Crystal record: Y2Ni3PCl (R3m)

The starting structure is that of Ni3In2S2 (R-3m), with S replaced by equal parts of P and Cl and In replaced by Y in one ordered arrangement.

GPAW relaxed the cell in PBE, with GPAW's PBE PAW data sets, plane waves to 600 eV, Gaussian smearing of 0.1 eV. A copy was also relaxed with the machine-learned potential MACE-MPA-0.

Computing times, on virtual CPUs of a shared server
Method | k-points | One run
PBE (GPAW) | 9×9×9 | 2.8 min on 6 CPUs
MACE-MPA-0 | n/a | under 1 s on 1 CPU
One run is the wall time to compute the 7-atom cell from scratch, at fixed geometry with those k-points, plus any analysis of its bands, orbitals and charges, which differs between methods.

The density of states is a broadened average over interpolated bands, and can be 20% or more from the value at the Fermi level itself. The properties listed below are for a state with no moment on Ni. The formation energy's elemental references include orthorhombic P. The k-mesh alone can make changes of about 3% in the density of states, so its trend here is hardly resolved.

data_Y2Ni3PCl
_symmetry_space_group_name_H-M 'R3m'
_symmetry_Int_Tables_number 160
_cell_length_a 5.329
_cell_length_b 5.329
_cell_length_c 15.042
_cell_angle_alpha 90
_cell_angle_beta 90
_cell_angle_gamma 120
loop_
_atom_site_label
_atom_site_fract_x
_atom_site_fract_y
_atom_site_fract_z
P1 0 0 0.2801
Cl1 0 0 0.7201
Ni1 0.3336 0.1668 0.1752
Y1 0 0 0.475
Y2 0 0 0.9991

At 0 K, MACE-MPA-0 finds no imaginary vibration in a supercell of 56 atoms.

Method | Formation energy (eV/atom) | Volume per atom (Å³) | Bulk modulus (GPa) | Density of states at E_F (states/eV per atom)
PBE | −0.625 | 17.62 | n/a | 0.51
MACE-MPA-0 | −0.670 | 17.86 | 74 | n/a

It has no band gap in PBE, and the states at the Fermi level are mainly Ni d and Y d.